Relaxed structures: Zn3Al2Ge3N8

Hydrostatic pressure was applied to Zn3Al2Ge3N8. The atoms and the lattice relaxed at each pressure.

Zn3Al2Ge3N8 (Cmm2), at 2.5 GPa, relaxed in PBEsol (VASP):
{"group": "Cmm2", "cell": {"a": 6.346, "b": 6.351, "c": 8.843}, "sites": [["Al", "2a", 0, 0, 0.0073], ["Al", "2a", 0, 0, 0.4944], ["Ge", "2b", 0, 0.5, 0.4915], ["Ge", "4c", 0.25, 0.25, 0.7524], ["N", "4d", 0.2373, 0, 0.116], ["N", "4d", 0.2468, 0.5, 0.6277], ["N", "4e", 0, 0.2362, 0.8603], ["N", "4e", 0, 0.2521, 0.3965], ["Zn", "2b", 0, 0.5, 0.0152], ["Zn", "4c", 0.25, 0.25, 0.2429]]}

Zn3Al2Ge3N8 (Cmm2), at 5 GPa, relaxed in PBEsol (VASP):
{"group": "Cmm2", "cell": {"a": 6.325, "b": 6.331, "c": 8.783}, "sites": [["Al", "2a", 0, 0, 0.5057], ["Al", "2a", 0, 0, 0.9925], ["Ge", "2b", 0, 0.5, 0.5087], ["Ge", "4c", 0.25, 0.25, 0.2475], ["N", "4d", 0.2376, 0, 0.8839], ["N", "4d", 0.2468, 0.5, 0.3724], ["N", "4e", 0, 0.2363, 0.1394], ["N", "4e", 0, 0.2519, 0.6037], ["Zn", "2b", 0, 0.5, 0.9854], ["Zn", "4c", 0.25, 0.25, 0.7569]]}

Zn3Al2Ge3N8 (Cmm2), at 7.5 GPa, relaxed in PBEsol (VASP):
{"group": "Cmm2", "cell": {"a": 6.305, "b": 6.313, "c": 8.724}, "sites": [["Al", "2a", 0, 0, 0.0076], ["Al", "2a", 0, 0, 0.4942], ["Ge", "2b", 0, 0.5, 0.4912], ["Ge", "4c", 0.25, 0.25, 0.7526], ["N", "4d", 0.2378, 0, 0.1162], ["N", "4d", 0.2468, 0.5, 0.6276], ["N", "4e", 0, 0.2363, 0.8608], ["N", "4e", 0, 0.2518, 0.3961], ["Zn", "2b", 0, 0.5, 0.014], ["Zn", "4c", 0.25, 0.25, 0.2433]]}
